Relaxed structures: Ir2PdNi

Films of Ir2PdNi with (11-20) faces were cut to different thicknesses. Each has the bulk's composition, and bare surfaces. The in-plane lattice was held at the bulk's, and all atoms relaxed.

Ir2PdNi (R-3m), relaxed in PBEsol (VASP):
{"group": "R-3m", "cell": {"a": 2.686, "c": 25.632}, "sites": [["Ir", "6c", 0, 0, 0.2551], ["Ni", "3a", 0, 0, 0], ["Pd", "3b", 0, 0, 0.5]]}

The (11-20) surface of Ir2PdNi (R-3m), 4.0 Å film, relaxed in r2SCAN (VASP):
12
Lattice="8.7296 -0.002 0 -0.8362 4.6072 0 0 0 15.6857" pbc="T T F"
Pd 4.365 -0.001 6.434
Ir 1.834 1.203 6.626
Ni -0.418 2.304 6.643
Ir 6.06 3.402 6.626
Ni 0 0 7.843
Ir 6.441 1.095 7.843
Pd 3.947 2.303 7.843
Ir 1.452 3.51 7.843
Ni -0.418 2.304 9.043
Ir 1.834 1.203 9.059
Ir 6.06 3.402 9.059
Pd 4.365 -0.001 9.251

The (11-20) surface of Ir2PdNi (R-3m), 4.0 Å film, relaxed in PBEsol (VASP):
12
Lattice="8.6839 0.0003 0 -0.8306 4.5766 0 0 0 15.6857" pbc="T T F"
Pd 4.342 0 6.447
Ir 1.84 1.19 6.628
Ir 6.013 3.387 6.628
Ni -0.415 2.288 6.661
Ni 0 0 7.843
Ir 6.388 1.093 7.843
Pd 3.927 2.288 7.843
Ir 1.466 3.484 7.843
Ni -0.415 2.288 9.025
Ir 1.84 1.19 9.057
Ir 6.013 3.387 9.057
Pd 4.342 0 9.239

The (11-20) surface of Ir2PdNi (R-3m), 5.4 Å film, relaxed in r2SCAN (VASP):
16
Lattice="8.7296 -0.002 0 -0.8362 4.6072 0 0 0 17.0286" pbc="T T F"
Pd 4.365 -0.001 6.373
Ni -0.418 2.304 6.618
Ir 1.811 1.182 6.756
Ir 6.083 3.423 6.756
Ir 6.439 1.102 7.632
Ir 1.454 3.503 7.632
Pd 3.947 2.303 7.797
Ni 0 0 7.915
Ni -0.418 2.304 9.114
Pd 4.365 -0.001 9.231
Ir 1.872 1.2 9.396
Ir 6.021 3.406 9.396
Ir 6.501 1.119 10.272
Ir 1.392 3.486 10.272
Ni 0 0 10.411
Pd 3.947 2.303 10.656

The (11-20) surface of Ir2PdNi (R-3m), 5.4 Å film, relaxed in PBEsol (VASP):
16
Lattice="8.6839 0.0003 0 -0.8306 4.5766 0 0 0 17.0286" pbc="T T F"
Pd 4.342 0 6.398
Ni -0.415 2.288 6.642
Ir 1.816 1.172 6.754
Ir 6.037 3.405 6.754
Ir 6.392 1.099 7.645
Ir 1.461 3.478 7.645
Pd 3.927 2.288 7.799
Ni 0 0 7.914
Ni -0.415 2.288 9.115
Pd 4.342 0 9.23
Ir 1.876 1.189 9.383
Ir 5.977 3.387 9.383
Ir 6.452 1.117 10.274
Ir 1.401 3.46 10.274
Ni 0 0 10.387
Pd 3.927 2.288 10.63

The (11-20) surface of Ir2PdNi (R-3m), 6.7 Å film, relaxed in r2SCAN (VASP):
20
Lattice="8.7296 -0.002 0 -0.8362 4.6072 0 0 0 18.3714" pbc="T T F"
Pd 4.365 -0.001 6.388
Ir 1.811 1.174 6.648
Ni -0.418 2.304 6.645
Ir 6.082 3.431 6.648
Pd 3.947 2.303 7.737
Ir 6.454 1.127 7.752
Ir 1.44 3.478 7.752
Ni 0 0 7.861
Pd 4.365 -0.001 9.186
Ir 1.852 1.163 9.186
Ni -0.418 2.304 9.186
Ir 6.041 3.442 9.186
Ni 0 0 10.51
Ir 6.454 1.127 10.62
Pd 3.947 2.303 10.634
Ir 1.44 3.478 10.62
Ir 1.811 1.174 11.723
Ni -0.418 2.304 11.727
Ir 6.082 3.431 11.723
Pd 4.365 -0.001 11.983

The (11-20) surface of Ir2PdNi (R-3m), 6.7 Å film, relaxed in PBEsol (VASP):
20
Lattice="8.6839 0.0003 0 -0.8306 4.5766 0 0 0 18.3714" pbc="T T F"
Pd 4.342 0 6.414
Ir 1.816 1.163 6.658
Ni -0.415 2.288 6.691
Ir 6.038 3.413 6.658
Pd 3.927 2.288 7.744
Ir 6.399 1.118 7.774
Ir 1.454 3.458 7.774
Ni 0 0 7.875
Pd 4.342 0 9.186
Ir 1.861 1.161 9.186
Ni -0.415 2.288 9.186
Ir 5.992 3.416 9.186
Ni 0 0 10.497
Ir 6.399 1.118 10.597
Pd 3.927 2.288 10.627
Ir 1.454 3.458 10.597
Ir 1.816 1.163 11.714
Ni -0.415 2.288 11.68
Ir 6.038 3.413 11.714
Pd 4.342 0 11.957

The (11-20) surface of Ir2PdNi (R-3m), 8.1 Å film, relaxed in r2SCAN (VASP):
24
Lattice="8.7296 -0.002 0 -0.8362 4.6072 0 0 0 19.7143" pbc="T T F"
Pd 4.365 -0.001 6.381
Ir 1.813 1.168 6.653
Ni -0.418 2.304 6.664
Ir 6.081 3.437 6.653
Pd 3.947 2.303 7.709
Ir 6.457 1.136 7.826
Ir 1.436 3.469 7.826
Ni 0 0 7.853
Pd 4.365 -0.001 9.157
Ir 1.841 1.151 9.189
Ni -0.418 2.304 9.19
Ir 6.053 3.454 9.189
Ni 0 0 10.524
Ir 6.471 1.151 10.525
Ir 1.423 3.454 10.525
Pd 3.947 2.303 10.557
Ir 1.854 1.165 11.889
Ni -0.418 2.304 11.861
Ir 6.039 3.44 11.889
Pd 4.365 -0.001 12.005
Ni 0 0 13.051
Ir 6.499 1.134 13.061
Ir 1.395 3.471 13.061
Pd 3.947 2.303 13.333

The (11-20) surface of Ir2PdNi (R-3m), 8.1 Å film, relaxed in PBEsol (VASP):
24
Lattice="8.6839 0.0003 0 -0.8306 4.5766 0 0 0 19.7143" pbc="T T F"
Pd 4.342 0 6.421
Ir 1.815 1.158 6.665
Ni -0.415 2.288 6.708
Ir 6.038 3.419 6.665
Pd 3.927 2.288 7.729
Ir 6.406 1.128 7.839
Ir 1.447 3.449 7.839
Ni 0 0 7.879
Pd 4.342 0 9.169
Ir 1.851 1.148 9.195
Ni -0.415 2.288 9.202
Ir 6.002 3.429 9.195
Ni 0 0 10.513
Ir 6.418 1.14 10.519
Pd 3.927 2.288 10.546
Ir 1.436 3.437 10.519
Ni -0.415 2.288 11.835
Ir 1.862 1.161 11.875
Ir 5.991 3.416 11.875
Pd 4.342 0 11.986
Ni 0 0 13.006
Ir 6.453 1.131 13.049
Ir 1.4 3.446 13.049
Pd 3.927 2.288 13.294
